Relaxed structures: Pb3Sn2S4Se

One point defect at a time was put into Pb3Sn2S4Se: Sn vacancy (site 2 of 2); Pb interstitial. The perfect cell has 30 atoms. Its lattice was held, and the atoms relaxed.

Pb3Sn2S4Se (Imm2), relaxed in HSE06 (our DFT code):
{"group": "Imm2", "cell": {"a": 4.197, "b": 5.953, "c": 21.236}, "sites": [["Pb", "2a", 0, 0, 0.2026], ["Pb", "2a", 0, 0, 0.4025], ["Pb", "2a", 0, 0, 0.7989], ["S", "2b", 0, 0.5, 0.0028], ["S", "2b", 0, 0.5, 0.1979], ["S", "2b", 0, 0.5, 0.4007], ["S", "2b", 0, 0.5, 0.8018], ["Se", "2b", 0, 0.5, 0.5968], ["Sn", "2a", 0, 0, 0.5993], ["Sn", "2a", 0, 0, 0.9965]]}

Pb3Sn2S4Se (Imm2), relaxed in PBEsol (our DFT code):
{"group": "Imm2", "cell": {"a": 4.155, "b": 5.882, "c": 20.787}, "sites": [["Pb", "2a", 0, 0, 0.2027], ["Pb", "2a", 0, 0, 0.4028], ["Pb", "2a", 0, 0, 0.7988], ["S", "2b", 0, 0.5, 0.0034], ["S", "2b", 0, 0.5, 0.1972], ["S", "2b", 0, 0.5, 0.4005], ["S", "2b", 0, 0.5, 0.8023], ["Se", "2b", 0, 0.5, 0.5966], ["Sn", "2a", 0, 0, 0.5997], ["Sn", "2a", 0, 0, 0.996]]}

Pb3Sn2S4Se (Imm2), relaxed in r2SCAN (our DFT code):
{"group": "Imm2", "cell": {"a": 4.2, "b": 5.956, "c": 21.243}, "sites": [["Pb", "2a", 0, 0, 0.2025], ["Pb", "2a", 0, 0, 0.4026], ["Pb", "2a", 0, 0, 0.799], ["S", "2b", 0, 0.5, 0.003], ["S", "2b", 0, 0.5, 0.1977], ["S", "2b", 0, 0.5, 0.4007], ["S", "2b", 0, 0.5, 0.8019], ["Se", "2b", 0, 0.5, 0.5967], ["Sn", "2a", 0, 0, 0.5994], ["Sn", "2a", 0, 0, 0.9965]]}

Pb3Sn2S4Se (Imm2), relaxed in BEEF-vdW (VASP):
{"group": "Imm2", "cell": {"a": 4.259, "b": 6.051, "c": 21.632}, "sites": [["Pb", "2a", 0, 0, 0.2028], ["Pb", "2a", 0, 0, 0.4023], ["Pb", "2a", 0, 0, 0.7988], ["S", "2b", 0, 0.5, 0.0026], ["S", "2b", 0, 0.5, 0.1984], ["S", "2b", 0, 0.5, 0.4006], ["S", "2b", 0, 0.5, 0.8019], ["Se", "2b", 0, 0.5, 0.5971], ["Sn", "2a", 0, 0, 0.5992], ["Sn", "2a", 0, 0, 0.9963]]}

A neutral Sn vacancy (site 2 of 2) in Pb3Sn2S4Se (Imm2), 30-atom cell, relaxed in HSE06 (our DFT code):
29
Lattice="4.1975 5.9534 0 8.3949 -5.9534 0 -2.0987 -2.9767 -10.618" pbc="T T T"
S 6.139 -5.937 -10.565
S 2.256 -0.016 -10.565
S 6.296 0 -10.523
Sn 2.099 2.977 -10.522
Se -0.057 -3.289 -8.571
Se 4.197 -2.977 -8.59
Se 8.451 -2.664 -8.571
Sn 4.229 -5.906 -8.45
Sn 4.166 -0.047 -8.45
S 6.296 0 -6.713
S 6.001 -5.942 -6.475
S 2.394 -0.012 -6.475
Pb 2.099 2.977 -6.291
Pb 6.325 -3.03 -6.249
Pb 2.07 -2.923 -6.249
S 4.197 -2.977 -4.373
Pb 4.175 -0.01 -4.286
Pb 8.417 0.01 -4.286
S 8.424 -2.994 -4.168
Pb 0 0 -4.199
S 4.169 2.994 -4.168
S 2.1 0.021 -2.316
S 10.492 -0.021 -2.316
Pb 6.303 -2.98 -1.957
Pb 2.099 2.977 -1.993
Pb 6.29 2.98 -1.957
S 6.296 0 -1.932
Sn 4.236 0.036 -0.086
Sn 8.356 -0.036 -0.086

A neutral Sn vacancy (site 2 of 2) in Pb3Sn2S4Se (Imm2), 30-atom cell, relaxed in PBEsol (our DFT code):
29
Lattice="4.155 5.882 0 8.3099 -5.882 0 -2.0775 -2.941 -10.3933" pbc="T T T"
S 6.103 -5.873 -10.31
S 2.207 -0.009 -10.31
S 6.232 0 -10.253
Se -0.016 -3.145 -8.392
Se 4.155 -2.941 -8.38
Se 8.325 -2.737 -8.392
Sn 4.212 -5.874 -8.318
Sn 4.098 -0.008 -8.318
S 6.232 0 -6.42
S 6.049 -5.883 -6.312
S 2.261 0.001 -6.312
Pb 6.268 -2.979 -6.161
Pb 2.042 -2.903 -6.161
Pb 2.077 2.941 -6.198
S 4.155 -2.941 -4.199
Pb 0 0 -4.219
Pb 4.157 -0.014 -4.215
Pb 8.308 0.014 -4.215
S 8.348 -2.957 -4.054
S 4.116 2.957 -4.054
S 2.042 0.014 -2.145
S 10.423 -0.014 -2.145
Pb 6.232 -2.93 -1.986
S 6.232 0 -1.963
Pb 6.233 2.93 -1.986
Pb 2.077 2.941 -1.941
Sn 4.151 0.036 -0.087
Sn 8.314 -0.036 -0.087
Sn 0 0 -0.046

A neutral Sn vacancy (site 2 of 2) in Pb3Sn2S4Se (Imm2), 30-atom cell, relaxed in r2SCAN (our DFT code):
29
Lattice="4.2 5.9558 0 8.4001 -5.9558 0 -2.1 -2.9779 -10.6213" pbc="T T T"
S 6.153 -5.942 -10.554
S 2.247 -0.013 -10.554
S 6.3 0 -10.515
Sn 2.1 2.978 -10.522
Se -0.054 -3.234 -8.573
Se 4.2 -2.978 -8.597
Se 8.454 -2.722 -8.573
Sn 4.229 -5.933 -8.466
Sn 4.171 -0.023 -8.466
S 6.3 0 -6.708
S 6.017 -5.95 -6.486
S 2.383 -0.006 -6.486
Pb 6.327 -3.036 -6.26
Pb 2.073 -2.92 -6.26
Pb 2.1 2.978 -6.296
S 4.2 -2.978 -4.358
Pb 4.186 -0.007 -4.285
Pb 8.414 0.007 -4.285
S 8.424 -2.994 -4.157
Pb 0 0 -4.223
S 4.176 2.994 -4.157
S 2.1 0.02 -2.32
S 10.5 -0.02 -2.32
Pb 6.305 -2.987 -1.971
Pb 2.1 2.978 -1.986
Pb 6.295 2.987 -1.971
S 6.3 0 -1.939
Sn 4.239 0.046 -0.075
Sn 8.361 -0.046 -0.075

A neutral Sn vacancy (site 2 of 2) in Pb3Sn2S4Se (Imm2), 30-atom cell, relaxed in BEEF-vdW (VASP):
29
Lattice="4.2592 6.0511 0 8.5185 -6.0511 0 -2.1296 -3.0255 -10.8158" pbc="T T T"
S 6.304 -6.038 -10.806
S 2.215 -0.013 -10.806
S 6.389 0 -10.804
Sn 2.13 3.026 -10.72
Se -0.035 -3.305 -8.75
Se 4.259 -3.026 -8.787
Se 8.554 -2.746 -8.75
Sn 4.308 -6.025 -8.544
Sn 4.21 -0.026 -8.544
S 6.389 0 -6.82
S 6.121 -6.049 -6.594
S 2.397 -0.003 -6.594
Pb 2.13 3.026 -6.378
Pb 6.417 -3.087 -6.344
Pb 2.102 -2.964 -6.344
S 4.259 -3.026 -4.43
S 8.527 -3.044 -4.316
Pb 0 0 -4.265
Pb 4.231 -0.002 -4.326
Pb 8.547 0.002 -4.326
S 4.251 3.044 -4.316
S 2.123 0.023 -2.346
S 10.655 -0.023 -2.346
Pb 6.405 -3.015 -1.993
S 6.389 0 -2.04
Pb 6.373 3.015 -1.993
Pb 2.13 3.026 -1.944
Sn 4.288 0.01 -0.081
Sn 8.489 -0.01 -0.081

A neutral Pb interstitial in Pb3Sn2S4Se (Imm2), 30-atom cell, relaxed in HSE06 (our DFT code):
31
Lattice="4.1975 5.9534 0 8.3949 -5.9534 0 -2.0987 -2.9767 -10.618" pbc="T T T"
Sn 6.227 -2.906 -10.556
S 2.421 0.448 -10.461
S 6.084 -5.473 -10.388
Sn 0.028 -0.849 -9.851
Se 8.451 -2.752 -8.795
Se 4.21 -2.898 -8.493
Sn 4.138 -5.85 -8.386
Sn 4.242 0.097 -8.389
Se -0.014 -3.042 -8.118
Pb 8.358 -5.257 -7.377
S 2.416 -0.183 -6.399
S 5.855 -6.104 -6.311
Pb 2.159 -2.97 -6.217
Pb 10.43 -2.916 -6.185
S 6.386 -0.07 -6.175
Pb 6.288 -2.859 -6.147
Pb 4.225 -0.007 -4.185
S 4.122 3.029 -4.176
S 4.339 -2.943 -4.139
Pb 0.001 -0.004 -4.104
Pb 8.315 0.021 -4.115
S 8.338 -2.916 -3.99
S 2.063 -0.055 -2.302
Pb 10.486 -2.948 -2.228
S 10.685 -0.07 -2.047
S 6.131 -0.039 -1.955
Pb 6.339 3.077 -2.034
Pb 6.274 -2.94 -1.943
Sn 8.36 -5.95 -0.137
S 4.124 -2.622 -0.016
Sn 4.318 -0.082 -0.049

A neutral Pb interstitial in Pb3Sn2S4Se (Imm2), 30-atom cell, relaxed in PBEsol (our DFT code):
31
Lattice="4.155 5.882 0 8.3099 -5.882 0 -2.0775 -2.941 -10.3933" pbc="T T T"
S 2.009 -5.611 -10.311
S 2.371 0.399 -10.265
S 6.035 -5.396 -10.195
Sn 0.009 -0.829 -9.658
Se 8.379 -2.67 -8.574
Se 4.166 -2.84 -8.321
Sn 4.089 -5.739 -8.229
Sn 4.215 0.054 -8.197
Se -0.024 -3.031 -7.985
Pb 8.273 -5.189 -7.219
S 2.373 -0.165 -6.193
S 5.829 -5.996 -6.131
Pb 2.147 -2.958 -6.074
Pb 6.22 -2.854 -6.078
Pb 10.306 -2.888 -6.053
S 6.296 -0.05 -6.137
S 4.275 -2.93 -4.051
Pb 4.217 -0.008 -4.088
S 4.128 2.968 -4.072
Pb 0.018 0.005 -4.048
Pb 8.221 0.021 -3.99
S 8.235 -2.909 -3.919
Pb 10.386 -2.898 -2.177
S 2.095 -0.049 -2.192
S 10.497 -0.026 -2.015
Pb 6.271 2.988 -2.023
Pb 6.208 -2.929 -1.896
S 6.1 -0.009 -1.886
Sn 8.314 -5.867 -0.14
Sn 4.193 -0.073 -0.039
Sn 8.27 0.142 -0.009

A neutral Pb interstitial in Pb3Sn2S4Se (Imm2), 30-atom cell, relaxed in r2SCAN (our DFT code):
31
Lattice="4.2 5.9558 0 8.4001 -5.9558 0 -2.1 -2.9779 -10.6213" pbc="T T T"
S 2.02 -5.585 -10.613
Sn 6.236 -2.889 -10.568
S 2.417 0.463 -10.463
S 6.101 -5.456 -10.39
Sn 0.028 -0.874 -9.857
Se 8.463 -2.73 -8.813
Se 4.217 -2.887 -8.499
Sn 4.144 -5.841 -8.388
Sn 4.245 0.1 -8.388
Se -0.019 -3.046 -8.099
Pb 8.362 -5.251 -7.401
S 2.409 -0.182 -6.397
S 5.862 -6.103 -6.308
Pb 2.167 -2.979 -6.209
Pb 6.294 -2.869 -6.152
Pb 10.428 -2.923 -6.174
S 6.389 -0.07 -6.198
Pb 4.232 -0.008 -4.19
S 4.134 3.017 -4.17
S 4.347 -2.954 -4.131
Pb -0.002 -0.009 -4.131
Pb 8.319 0.02 -4.106
S 8.329 -2.925 -3.978
S 2.064 -0.066 -2.319
Pb 10.492 -2.964 -2.217
S 10.683 -0.078 -2.064
S 6.131 -0.044 -1.956
Pb 6.343 3.065 -2.032
Pb 6.275 -2.96 -1.928
Sn 8.366 -5.942 -0.159
Sn 4.324 -0.066 -0.044

A neutral Pb interstitial in Pb3Sn2S4Se (Imm2), 30-atom cell, relaxed in BEEF-vdW (VASP):
31
Lattice="4.2592 6.0511 0 8.5185 -6.0511 0 -2.1296 -3.0255 -10.8158" pbc="T T T"
Sn 6.325 -2.968 -10.755
S 2.429 0.442 -10.685
S 6.19 -5.588 -10.619
Sn 0.031 -0.871 -10.038
Se 8.577 -2.805 -8.919
Se 4.274 -2.955 -8.633
Sn 4.214 -5.949 -8.533
Sn 4.289 0.088 -8.545
Se -0.012 -3.098 -8.272
Pb 8.489 -5.364 -7.507
S 2.458 -0.173 -6.485
S 5.96 -6.184 -6.405
Pb 2.188 -3.014 -6.328
Pb 6.358 -2.895 -6.274
Pb 10.599 -2.948 -6.292
S 6.47 -0.059 -6.339
Pb 4.291 0.008 -4.253
S 4.388 -3 -4.213
Pb 0.006 0.008 -4.163
Pb 8.433 0.033 -4.199
S 4.197 3.075 -4.237
S 8.464 -2.973 -4.079
Pb 10.632 -2.982 -2.279
S 2.118 -0.038 -2.342
S 10.793 -0.036 -2.098
Pb 6.428 3.121 -2.072
Pb 6.372 -2.988 -1.999
S 6.247 -0.007 -1.991
Sn 8.451 -6.052 -0.133
Sn 4.382 -0.11 -0.06
S 4.199 -2.703 -0.009
